Computed properties of Cu4InGaAl2S8 (Amm2)

Cu4InGaAl2S8 was derived from Cu2InAlS4 (I-42m) by replacing 50% of the In by Ga in an ordered pattern.

VASP relaxed the cell in HSE06, with PBE PAW potentials (Al, S, Cu, Ga_d, In_d), a 500 eV cutoff, Gaussian smearing of 0.02 eV, 25% exact exchange screened at 0.2 1/Å, and energies, forces and stresses corrected to twice the k-points along each axis by r2SCAN's change. A copy was also relaxed with r2SCAN (VASP).

Computing times, on virtual CPUs of a shared Intel Xeon server
Method | k-points | One run
HSE06 (VASP) | 2×2×2 | 6.3 min on 12 CPUs
r2SCAN (VASP) | 4×4×3 | 4 min on 6 CPUs
SCAN (VASP) | 4×4×3 | 17 min on 2 CPUs
revM06 (VASP) | 2×2×2 | 3.5 min on 8 CPUs
One run is the wall time to compute the 16-atom cell from scratch, at fixed geometry with those k-points, plus any analysis of its bands, orbitals and charges, which differs between methods. Semilocal runs correct the energies, forces and stresses of HSE06 (VASP) for a coarse k-mesh, and a single run's time leaves them out.

The formation energy's elemental references include the S8 molecule. Optical values are for the mean permittivity over polarisations, from direct transitions, broadened by 0.1 eV or more, and lack excitons, local fields and phonons. They have a k-mesh of their own (6×6×6), which can leave them a few per cent off. For HSE06 they come from its own bands, often on a coarser mesh. The onset of absorption is not the band gap. In tests on known crystals, it was typically 23% too low in PBEsol and 8% too low in r2SCAN, but 9% too high with the hybrid HSE06. The HSE06 k-mesh is coarse, which can put its gap about 0.1 eV off.

Property | Method and value
Band gap (eV) | HSE06 gives 2.00, r2SCAN gives 1.08
Formation energy (eV/atom) | HSE06 gives −0.809, r2SCAN gives −0.821
Volume per atom (Å³) | HSE06 gives 19.32, r2SCAN gives 19.04
Onset of strong absorption (10 per μm), in eV | HSE06 gives 3.67, r2SCAN gives 2.79

In HSE06 the gap is direct in this ordered cell; the valence edge is mainly Cu d and S p. revM06 typically makes a semiconductor's gap 1.3 eV too wide. The hybrid revM06 in the program VASP disagrees on the band gap, giving 3.78 eV. Local-orbital LDA in the program GPAW disagrees on the band gap, giving 0.55 eV.

At 0 K, the machine-learned potential SevenNet-0 finds no imaginary vibration in a supercell of 64 atoms. Its HSE06 energy of mixing from Cu2InAlS4 and Cu2GaAlS4 in the I-42m structure is +5 meV/atom.

data_Cu4InGaAl2S8
_symmetry_space_group_name_H-M 'Amm2'
_symmetry_Int_Tables_number 38
_cell_length_a 7.544
_cell_length_b 7.538
_cell_length_c 10.87
_cell_angle_alpha 90
_cell_angle_beta 90
_cell_angle_gamma 90
loop_
_atom_site_label
_atom_site_fract_x
_atom_site_fract_y
_atom_site_fract_z
Al1 0 0 0.4971
Al2 0.5 0 0.0033
S1 0 0.2549 0.12
S2 0.5 0.2356 0.1316
S3 0.2532 0 0.8795
S4 0.2335 0 0.3691
Cu1 0.244 0.2548 0.2499
Ga1 0 0 0.0006
In1 0.5 0 0.499